Crystal record: Ba2Co3O5 (Immm)

The starting structure is that of Sr2Cu3O5 (Immm), with Cu replaced by Co, and Sr replaced by Ba.

VASP relaxed the atoms and the lattice in PBE+U, with PBE PAW potentials (O, Co, Ba_sv_GW), a 520 eV cutoff, Gaussian smearing of 0.05 eV, U = 3.32 eV on Co d and 4×4×4 k-points along the computed cell's own vectors. r2SCAN was run once at that geometry, with no U, from the same starting spins. The spins are collinear and spin–orbit coupling is left out, so no moment has an orbital part. An atom's moment is the part within a sphere round it, so the atoms' moments needn't add up to the cell's. In a test, such moments on V to Ni lay typically 0.2 to 0.4 μB from measured ordered moments. In a test, a search of spin orders like the one below ended with antiparallel spins for three in four known antiferromagnets, and with parallel ones for seven in eight ferromagnets.

Computing times, on virtual CPUs of a shared Intel Xeon server
Method | k-points | Work | Runs | Total CPU time
PBE+U (VASP) | 4×4×4 | 1 cell of 20 atoms, relaxed | 11 | 5.4 h
r2SCAN (VASP) | 4×4×4 | 1 cell of 20 atoms, fixed geometry | 1 | 96 min
A total includes any relaxation, mostly from another method's geometry, and further runs for band edges, spin states, other properties or references, whose cells and meshes can differ.

The PBE+U formation energy is against the pure elements, each relaxed by the same method but with no U on Co. It includes the fitted corrections of Wang et al. (2021) that the Materials Project uses: −0.687 eV for each O and −1.638 eV for each Co. In a test on known compounds, such values lay typically 0.05 eV per atom from measured enthalpies, and over 0.18 in one case of ten. It doesn't show whether the crystal is stable against other compounds.

Property | Method and value
Net spin moment of the 20-atom cell | PBE+U gives 0.00 μB, r2SCAN gives 0.04 μB
Formation energy | PBE+U gives −1.909 eV/atom
Volume | PBE+U gives 14.27 Å³ per atom

In PBE+U the state given has antiparallel spins that cancel, and a gap at the computed k-points. Its spins started with sizes of 4 μB on Co. The cell was doubled to hold this order. The crystal was first relaxed from a start with parallel spins, and two other patterns of signs were then tried at that geometry. The lower lay 102 meV per atom of Co below the first state, so it was relaxed in its turn and is the one given. The first had parallel spins, with a net moment of 18.00 μB for this cell. An order that wasn't tried may lie lower. The relaxation kept the symmetry of the atoms and their starting spins. Any distortions of under 0.02 Å were then averaged out.

The crystal is orthorhombic (Immm). Its 20-atom cell in extended XYZ format, in Å:
20
Lattice="3.6236 -4.3424 0 3.6236 4.3424 0 -1.8118 2.1712 9.071" pbc="T T T"
O 0 0 1.886
O 1.812 -2.171 7.185
O 3.624 -2.171 0
O 1.812 0 4.78
O 3.624 2.171 4.291
O 3.624 0 1.886
O 1.812 2.171 7.185
O 3.624 2.171 0
O 1.812 4.342 4.78
O 3.624 -2.171 4.291
Co 0 0 0
Co 1.812 -2.171 5.179
Co 0 0 3.892
Co 3.624 0 0
Co 1.812 2.171 5.179
Co 3.624 0 3.892
Ba 0 0 7.113
Ba 1.812 -2.171 1.958
Ba 3.624 0 7.113
Ba 1.812 2.171 1.958

Spin moments in μB, in the same order of atoms:
PBE+U: 0.06 0.06 0.00 0.00 0.00 −0.06 −0.06 0.00 0.00 0.00 2.53 −2.58 −2.58 −2.53 2.58 2.58 0.00 0.00 0.00 0.00
r2SCAN: −0.07 −0.07 0.00 0.00 0.00 0.07 0.07 0.00 0.00 0.00 −2.46 2.48 2.48 2.46 −2.48 −2.48 0.00 0.00 0.00 0.00